Relaxed structures: Cu2ZnGeSe4

The Cu and Zn atoms of Cu2ZnGeSe4 were arranged in different patterns on the sites that they share. All patterns used one cell of 16 atoms with 6 of these sites, and the atoms and the lattice relaxed.

Cu2ZnGeSe4 (C2), relaxed in r2SCAN (VASP):
{"group": "C2", "cell": {"a": 7.92, "b": 11.111, "c": 5.6, "beta": 134.98}, "sites": [["Cu", "2a", 0, 0.0002, 0], ["Cu", "2b", 0, 0.7504, 0.5], ["Ge", "2a", 0, 0.4999, 0], ["Se", "4c", 0.2448, 0.6244, 0.9909], ["Se", "4c", 0.2464, 0.8756, 0.501], ["Zn", "2b", 0, 0.2495, 0.5]]}

Cu2ZnGeSe4 (Ama2), relaxed in PBEsol (GPAW):
{"group": "Ama2", "cell": {"a": 7.888, "b": 7.879, "c": 11.077}, "sites": [["Cu", "4a", 0, 0, 0.5031], ["Cu", "4b", 0.25, 0.2434, 0.7508], ["Ge", "4b", 0.25, 0.2634, 0.2496], ["Se", "4b", 0.25, 0.0001, 0.1298], ["Se", "4b", 0.25, 0.0053, 0.6194], ["Se", "8c", 0.0019, 0.2569, 0.8753], ["Zn", "4a", 0, 0, 0.9966]]}

Cu2ZnGeSe4 (Aem2), relaxed in PBEsol (GPAW):
{"group": "Aem2", "cell": {"a": 7.879, "b": 7.884, "c": 11.091}, "sites": [["Cu", "4a", 0, 0, 0.4946], ["Cu", "4c", 0.2458, 0.25, 0.7496], ["Ge", "4c", 0.2443, 0.25, 0.2502], ["Se", "4c", 0.0015, 0.25, 0.877], ["Se", "4c", 0.4961, 0.25, 0.8737], ["Se", "8d", 0.2417, 0.0024, 0.6245], ["Zn", "4b", 0.5, 0, 0.0058]]}
